Computed properties of HgPb3S4 (P-43m)

This crystal was derived from HgS (F-43m) by replacing 75% of the Hg by Pb in an ordered pattern.

r2SCAN: meta-GGA DFT (our DFT code), gave the structure
G0W0@r2SCAN: many-body GW (VASP), at the r2SCAN geometry
PBEsol: plane-wave DFT (our DFT code), relaxed for itself
PET-MAD-S 1.6: machine-learned potential, relaxed for itself

Computing times, on virtual CPUs of a shared AMD EPYC server
Method | k-points | One run
r2SCAN (our DFT code) | 5×5×5 | 30 s on 1 CPU
PBEsol (our DFT code) | 5×5×5 | 22 s on 1 CPU
MS-B86bl (VASP) | 5×5×5 | not given
CAM-B3LYP (VASP) | 3×3×3 | not given
HSE06 (our DFT code) | 3×3×3 | 58 s on 1 CPU
G0W0@r2SCAN (VASP) | 2×2×2 | not given
evGW@r2SCAN (VASP) | 2×2×2 | not given
PET-MAD-S 1.6 | n/a | under 1 s on 1 CPU
One run is the wall time to compute the 8-atom cell from scratch, at fixed geometry with those k-points, plus any analysis of its bands, orbitals and charges, which differs between methods. Semilocal runs correct the energies, forces and stresses of CAM-B3LYP (VASP) and HSE06 (our DFT code) for a coarse k-mesh, and a single run's time leaves them out.

A machine-learned potential finds that this structure, once disturbed, distorts and gains at least 102 meV per atom. The G0W0@r2SCAN gap is rough, as its basis and k-mesh aren't fully converged. Spin-orbit coupling is left out of the properties listed below, though the crystal holds Hg and Pb. The formation energy's elemental references include the S8 molecule.

The crystal is cubic (P-43m). Its primitive cell in fractional coordinates:
a, b, c = 6.429, 6.429, 6.429 Å; α, β, γ = 90°, 90°, 90°
S 0.2667 0.7333 0.2333
S 0.2667 0.2667 0.7667
S 0.7333 0.7333 0.7667
S 0.7333 0.2667 0.2333
Pb 0 0 0
Pb 0 0.5 0.5
Pb 0.5 0 0.5
Hg 0.5 0.5 0

Hg has 4 S at 2.60 Å; Pb has 4 S at 2.85 Å.

Band gap (eV): r2SCAN gives 0.25, G0W0@r2SCAN gives 0.74, PBEsol gives 0.00
Formation energy (eV/atom): r2SCAN gives −0.360, PBEsol gives −0.246, PET-MAD-S 1.6 gives −0.369
Volume per atom (Å³): r2SCAN gives 33.22, PBEsol gives 32.35, PET-MAD-S 1.6 gives 33.07

evGW@r2SCAN tends to overestimate gaps. The self-consistent evGW@r2SCAN in the program VASP gives a band gap of 0.93 eV.

At 0 K, r2SCAN finds it unstable against strain.